Relaxed structures: Pb2HfSnO6

In Pb2HfSnO6, every Pb atom was replaced by Ge, Sr or Ba. Each began in the structure of Pb2HfSnO6, and the atoms and the lattice relaxed within its symmetry.

Ge2HfSnO6 (P4/mmm), unstable to distortion according to a learned potential, relaxed in PBE (Quantum ESPRESSO):
{"group": "P4/mmm", "cell": {"a": 4.095, "c": 8.111}, "sites": [["Ge", "2g", 0, 0, 0.2544], ["Hf", "1c", 0.5, 0.5, 0], ["O", "2e", 0, 0.5, 0.5], ["O", "2f", 0, 0.5, 0], ["O", "2h", 0.5, 0.5, 0.2526], ["Sn", "1d", 0.5, 0.5, 0.5]]}
